Crystal record: Sr2RuNbO6 (P4/mbm)

This crystal was built from Sr2RuNbO6 (I4/m; itself made from SrRuO3 by substitution) by rearranging the Nb and Ru atoms into a pattern of space group P4/mbm.

We optimised the atoms and lattice with plane-wave PBEsol in VASP, keeping the symmetry. For comparison we relaxed it with the machine-learned potential MACE-MPA-0.

Computing times, on virtual CPUs of a shared server
Method | k-points | One run
PBEsol (VASP) | 6×6×4 | 3.9 min on 16 CPUs
HSE06 (VASP) | 3×3×2 | 24 min on 16 CPUs
MACE-MPA-0 | n/a | under 1 s on 1 CPU
One run is the wall time to compute the 20-atom cell from scratch, at fixed geometry with those k-points, plus any analysis of its bands, orbitals and charges, which differs between methods.

Bulk Sr2RuNbO6 (P4/mbm order) was computed with parallel spins. At its relaxed geometry under PBEsol, one antiparallel start ends about 40 meV per magnetic atom higher, and no other order was tried.

The crystal is tetragonal (P4/mbm). Its primitive cell in POSCAR format:
Sr2RuNbO6
1.0
-5.5973 0 0
0 -5.5973 0
0 0 7.9206
O Sr Nb Ru
12 4 2 2
Direct
0.7061 0.2034 0.5
0.2168 0.7141 0
0.7966 0.7034 0.5
0.2859 0.2141 0
0.7168 0.7832 0
0.2061 0.2939 0.5
0.7859 0.2832 0
0.2966 0.7939 0.5
0.0013 0.9987 0.2545
0.5013 0.4987 0.7455
0.0013 0.9987 0.7455
0.5013 0.4987 0.2545
0.0013 0.4987 0.2299
0.5013 0.9987 0.7701
0.5013 0.9987 0.2299
0.0013 0.4987 0.7701
0.0013 0.9987 0.5
0.5013 0.4987 0.5
0.5013 0.4987 0
0.0013 0.9987 0

Method | Formation energy (eV/atom) | Spin moment per atom (μB) | Volume per atom (Å³) | Bulk modulus (GPa)
PBEsol | −2.530 | 0.11 | 12.41 | n/a
MACE-MPA-0 | −2.498 | n/a | 13.16 | 143

It has no band gap in PBEsol, and the states at the Fermi level are mainly Ru d.

At 0 K, MACE-MPA-0 finds no imaginary vibration in a supercell of 80 atoms. In PBEsol another ordering, of space group I4/m, lies 32 meV/atom lower.